Orthorhombic Bi2In2Co2O9 from first principles

The starting structure is that of Bi2Fe2Al2O9 (Pbam), with Fe replaced by Co, and Al replaced by In.

Method
VASP relaxed the atoms and the lattice in PBE+U, with PBE PAW potentials (O, Co, In_d, Bi), a 520 eV cutoff, Gaussian smearing of 0.05 eV, U = 3.32 eV on Co d and 3×3×4 k-points along the computed cell's own vectors. r2SCAN was run once at that geometry, with no U, from the same starting spins. The spins are collinear and spin–orbit coupling is left out, so no moment has an orbital part. An atom's moment is the part within a sphere round it, so the atoms' moments needn't add up to the cell's.

Computing times, on virtual CPUs of a shared server
Method | k-points | Work | Runs | Total CPU time
PBE+U (VASP) | 3×3×4 | 1 cell of 30 atoms, relaxed | 15 | 14 h
r2SCAN (VASP) | 3×3×4 | 1 cell of 30 atoms, fixed geometry | 1 | 81 min
A total includes any relaxation, mostly from another method's geometry, and further runs for band edges, spin states, other properties or references, whose cells and meshes can differ.

A machine-learned potential finds that the relaxed structure, once disturbed, distorts and gains about 21 meV per atom or more. The PBE+U formation energy is against the pure elements, each relaxed by the same method but with no U on Co. It includes the fitted corrections of Wang et al. (2021) that the Materials Project uses: −0.687 eV for each O and −1.638 eV for each Co. In a test on known compounds, such values lay typically 0.05 eV per atom from measured enthalpies, and over 0.18 in one case of ten. It doesn't show whether the crystal is stable against other compounds.

Structure
The crystal is orthorhombic (Pbam). Its 30-atom cell in JSON:
{"lattice_angstrom": [[8.1163, 0.0, 0.0], [0.0, 8.491, 0.0], [0.0, 0.0, 6.1306]], "species": ["O", "O", "O", "O", "O", "O", "O", "O", "O", "O", "O", "O", "O", "O", "O", "O", "O", "O", "Co", "Co", "Co", "Co", "In", "In", "In", "In", "Bi", "Bi", "Bi", "Bi"], "fractional": [[0.8552, 0.3219, 0.2286], [0.1448, 0.6781, 0.2286], [0.3552, 0.1781, 0.7714], [0.6448, 0.8219, 0.7714], [0.1448, 0.6781, 0.7714], [0.8552, 0.3219, 0.7714], [0.6448, 0.8219, 0.2286], [0.3552, 0.1781, 0.2286], [0.6339, 0.0849, 0.0], [0.3661, 0.9151, 0.0], [0.1339, 0.4151, 0.0], [0.8661, 0.5849, 0.0], [0.5, 0.5, 0.5], [0.0, 0.0, 0.5], [0.5983, 0.1062, 0.5], [0.4017, 0.8938, 0.5], [0.0983, 0.3938, 0.5], [0.9017, 0.6062, 0.5], [0.0, 0.5, 0.2482], [0.5, 0.0, 0.7518], [0.0, 0.5, 0.7518], [0.5, 0.0, 0.2482], [0.8434, 0.1809, 0.5], [0.1566, 0.8191, 0.5], [0.3434, 0.3191, 0.5], [0.6566, 0.6809, 0.5], [0.66, 0.3435, 0.0], [0.34, 0.6565, 0.0], [0.16, 0.1565, 0.0], [0.84, 0.8435, 0.0]]}

Spin moments in μB, in the same order of atoms:
PBE+U: 0.00 0.00 0.00 0.00 0.00 0.00 0.00 0.00 0.00 0.00 0.00 0.00 0.00 0.00 0.00 0.00 0.00 0.00 0.00 0.00 0.00 0.00 0.00 0.00 0.00 0.00 0.00 0.00 0.00 0.00
r2SCAN: 0.00 0.00 0.00 0.00 0.00 0.00 0.00 0.00 0.00 0.00 0.00 0.00 0.00 0.00 0.00 0.00 0.00 0.00 0.00 0.00 0.00 0.00 0.00 0.00 0.00 0.00 0.00 0.00 0.00 0.00

Results
Net spin moment of the 30-atom cell: PBE+U gives 0.00 μB, r2SCAN gives 0.00 μB
Formation energy: PBE+U gives −1.540 eV/atom
Volume: PBE+U gives 14.08 Å³ per atom

In PBE+U the state given has no atom with a moment of 0.1 μB or more, and a gap at the computed k-points. Its spins started with sizes of 0.6 μB on Co. The crystal was first relaxed from a start with parallel spins, and two other patterns of signs were then tried at that geometry. Both ended with much the same moments as the first. An order that wasn't tried may lie lower. The same was done from high starting moments on Co, which ended 6 meV per atom higher, with up to 3.1 μB on Co. The relaxation kept the symmetry of the atoms and their starting spins. Any distortions of under 0.02 Å were then averaged out.